Hg2Zn3Se4Te (R3m)

The starting structure is that of ZnSe (F-43m), with 2/5 of the Zn replaced by Hg and 1/5 of the Se replaced by Te in one ordered arrangement.

We optimised the atoms and lattice with plane-wave HSE06 in our DFT code, keeping the symmetry. For comparison we relaxed it with r2SCAN (our DFT code) and the machine-learned potential MACE-MPA-0+D3(BJ).

Computing times, on virtual CPUs of a shared AMD EPYC server
Method | k-points | One run
HSE06 (our DFT code) | 7×7×2 | 1.8 min on 6 CPUs
HSE06 (VASP) | 4×4×1 | not given
r2SCAN (our DFT code) | 7×7×2 | 2.6 min on 1 CPU
MS-B86bl (VASP) | 7×7×2 | not given
r2SCAN+D4 (our DFT code) | 7×7×2 | 97 s on 2 CPUs
HSE03 (VASP) | 4×4×1 | not given
MACE-MPA-0+D3(BJ) | n/a | under 1 s on 1 CPU
One run is the wall time to compute the 10-atom cell from scratch, at fixed geometry with those k-points, plus any analysis of its bands, orbitals and charges, which differs between methods. Semilocal runs correct the energies, forces and stresses of HSE06 (VASP) and HSE03 (VASP) for a coarse k-mesh, and a single run's time leaves them out.

Spin-orbit coupling is left out of the properties listed below, though the crystal holds Hg and Te.

{"space_group": "R3m (No. 160, hexagonal axes)", "abc_angstrom": [4.228, 4.228, 51.964], "angles": [90, 90, 120], "sites": [["Zn", "3a", 0, 0, 0.9968], ["Zn", "3a", 0, 0, 0.6018], ["Zn", "3a", 0, 0, 0.3995], ["Se", "3a", 0, 0, 0.6494], ["Se", "3a", 0, 0, 0.2545], ["Se", "3a", 0, 0, 0.8504], ["Se", "3a", 0, 0, 0.4467], ["Te", "3a", 0, 0, 0.0479], ["Hg", "3a", 0, 0, 0.2034], ["Hg", "3a", 0, 0, 0.7995]]}

Property | HSE06 | r2SCAN | MACE-MPA-0+D3(BJ)
Band gap (eV) | 0.63 | 0.18 | n/a
Formation energy (eV/atom) | −0.572 | −0.522 | −0.403
Volume per atom (Å³) | 26.81 | 26.54 | 26.55
Bulk modulus (GPa) | n/a | n/a | 52
Shear modulus (GPa) | n/a | n/a | 15

In HSE06 the gap is direct; the valence edge is mainly Te p and Se p; the conduction edge is mainly Hg s, Se s and Zn s.

At 0 K, PBEsol in our DFT code finds no imaginary vibration at the zone centre, though MACE-MPA-0+D3(BJ) finds a vibration that is very soft or unstable.